Tetragonal Zr3C2N from first principles

The starting structure is a calculated one from the Alexandria database (agm005652355).

Our DFT code relaxed the cell in r2SCAN, with our DFT code's soft PAW datasets, plane waves to 500 eV, Gaussian smearing of 0.1 eV. A copy was also relaxed with the hybrid HSE06 (our DFT code).

Computing times, on virtual CPUs of a shared AMD EPYC server
Method | k-points | One run
r2SCAN (our DFT code) | 11×11×11 | 38 s on 1 CPU
r2SCAN+rVV10+SOC (our DFT code) | 11×11×11 | 62 s on 1 CPU
r2SCAN-L (VASP) | 11×11×11 | not given
HSE06 (our DFT code) | 9×9×9 | 27 s on 6 CPUs
HISS (our DFT code) | 9×9×9 | 30 s on 6 CPUs
One run is the wall time to compute the 6-atom cell from scratch, at fixed geometry with those k-points, plus any analysis of its bands, orbitals and charges, which differs between methods.

The formation energy's elemental references include diamond-cubic C. The plasma energy is the unscreened one, from the bands' slopes on the Fermi surface, which was sampled on a fine grid of its own, and not on the k-mesh. It is not the plasmon's energy, which is shifted by transitions between bands. Among metals that have been measured, Drude fits to optical data mostly come within 10% of such values for simple and noble metals. They are up to about 40% lower for transition metals and their compounds, and lower still for strongly correlated ones. The mean over directions is a root mean square. The resistivity is only the part that phonons cause in a perfect, ordered crystal, by the Boltzmann equation with harmonic phonons and no thermal expansion. In tests, half of 74 compounds measured 1.1 to 2 times r2SCAN's value, or 1.2 to 2.1 times PBEsol's, in part from their defects. A quarter measured more, carbides often several times as much, and a few about a third less than was computed. The mean over directions is the inverse of the mean conductivity, and is near a polycrystal's value. HSE06 tends to make a metal's bands too wide and its moments too large, so a GGA is often nearer to measurement.

The crystal is tetragonal (I4/mmm). Its primitive cell in POSCAR format:
Zr3C2N
1.0
0 -3.3018 0
-3.3018 0 0
1.6509 -1.6509 -7.0103
C N Zr
2 1 3
Direct
0.1651 0.8349 0.6699
0.8349 0.1651 0.3301
0.5 0.5 0
0 0 0
0.3332 0.6668 0.3336
0.6668 0.3332 0.6664

Method | Formation energy (eV/atom) | Volume per atom (Å³) | Resistivity from phonons at 300 K (mean over directions), in μΩ cm | Drude plasma energy (mean over directions), in eV
r2SCAN | −1.403 | 12.74 | 15.6 | 5.39
HSE06 | −1.341 | 12.56 | n/a | n/a

It has no band gap in r2SCAN, and the states at the Fermi level are mainly Zr d and C p. It has none in HSE06 or HISS either.

At 0 K, r2SCAN finds no imaginary vibration in a supercell of 384 atoms.